Relaxed structures: ZnIn2Se4

Films of ZnIn2Se4 with (101) faces were cut to different thicknesses. Each has the bulk's composition, and bare surfaces. The in-plane lattice was held at the bulk's, and all atoms relaxed.

The (101) surface of ZnIn2Se4 (I-42m), 5.1 Å film, relaxed in r2SCAN (VASP):
7
Lattice="5.8091 0 0 -2.9045 6.4136 0 0 0 16.7943" pbc="T T F"
Se 1.277 1.477 6.553
Se 1.036 5.555 7.593
In -2.356 5.966 8.304
Zn 2.992 1.32 8.397
In 0.548 3.088 8.491
Se 3.94 3.499 9.201
Se 1.277 1.163 10.241

The (101) surface of ZnIn2Se4 (I-42m), 5.1 Å film, relaxed in PBEsol (VASP):
7
Lattice="5.7479 0 0 -2.874 6.3329 0 0 0 16.7943" pbc="T T F"
Se 1.268 1.467 6.55
Se 1.01 5.487 7.538
In -2.327 5.884 8.291
Zn 2.972 1.303 8.397
In 0.547 3.055 8.503
Se 3.884 3.453 9.257
Se 1.268 1.14 10.244

The (101) surface of ZnIn2Se4 (I-42m), 10.2 Å film, relaxed in r2SCAN (VASP):
14
Lattice="5.8091 0 0 -2.9045 6.4136 0 0 0 21.9062" pbc="T T F"
Se 1.438 1.714 6.291
In 0.316 3.538 7.512
Se 1.457 5.855 7.53
Zn 2.775 1.226 8.209
Se 4.238 3.06 9.158
In 2.89 5.246 9.636
Se 1.409 0.875 10.281
Se 1.409 4.405 11.625
In 2.89 0.033 12.27
Se 4.238 2.219 12.748
Zn 2.775 4.053 13.697
In 0.316 1.742 14.394
Se -1.447 5.838 14.376
Se 1.438 3.565 15.615

The (101) surface of ZnIn2Se4 (I-42m), 10.2 Å film, relaxed in PBEsol (VASP):
14
Lattice="5.7479 0 0 -2.874 6.3329 0 0 0 21.9062" pbc="T T F"
Se 1.376 1.62 6.341
In 0.321 3.497 7.547
Se 1.48 5.802 7.506
Zn 2.753 1.204 8.245
Se 4.215 2.994 9.226
In 2.857 5.181 9.641
Se 1.369 0.907 10.303
Se 1.369 4.305 11.604
In 2.857 0.032 12.265
Se 4.215 2.219 12.681
Zn 2.753 4.009 13.661
In 0.321 1.715 14.359
Se -1.394 5.744 14.4
Se 1.376 3.592 15.565

The (101) surface of ZnIn2Se4 (I-42m), 15.3 Å film, relaxed in r2SCAN (VASP):
21
Lattice="5.8091 0 0 -2.9045 6.4136 0 0 0 27.0181" pbc="T T F"
Se 1.444 1.706 6.242
In 0.325 3.518 7.484
Se 1.47 5.834 7.496
Zn 2.784 1.205 8.155
Se 4.239 3.043 9.124
In 2.896 5.231 9.611
Se 1.411 0.877 10.217
Se 1.389 4.404 11.587
In 2.89 0.093 12.216
Se 4.395 2.159 12.736
Zn 2.89 3.959 13.509
Se -1.414 5.76 14.282
In -0.015 1.412 14.802
Se 1.389 3.515 15.431
Se 4.316 0.628 16.801
In 2.896 2.688 17.408
Se -1.57 4.876 17.894
Zn -0.121 0.3 18.863
Se 1.47 2.085 19.522
In 0.325 4.401 19.535
Se 1.444 6.213 20.777

The (101) surface of ZnIn2Se4 (I-42m), 15.3 Å film, relaxed in PBEsol (VASP):
21
Lattice="5.7479 0 0 -2.874 6.3329 0 0 0 27.0181" pbc="T T F"
Se 1.379 1.576 6.316
Se 1.494 5.741 7.506
In 0.334 3.437 7.555
Zn 2.763 1.147 8.212
Se 4.211 2.942 9.22
In 2.865 5.133 9.651
Se 1.37 0.886 10.258
Se 1.341 4.289 11.6
In 2.86 0.085 12.234
Se 4.381 2.149 12.694
Zn 2.862 3.91 13.509
Se -1.367 5.67 14.324
In -0.014 1.401 14.784
Se 1.341 3.53 15.418
Se 4.244 0.6 16.76
In 2.865 2.686 17.367
Se -1.537 4.878 17.798
Zn -0.11 0.339 18.806
Se 1.494 2.078 19.512
In 0.334 4.382 19.463
Se 1.379 6.243 20.702
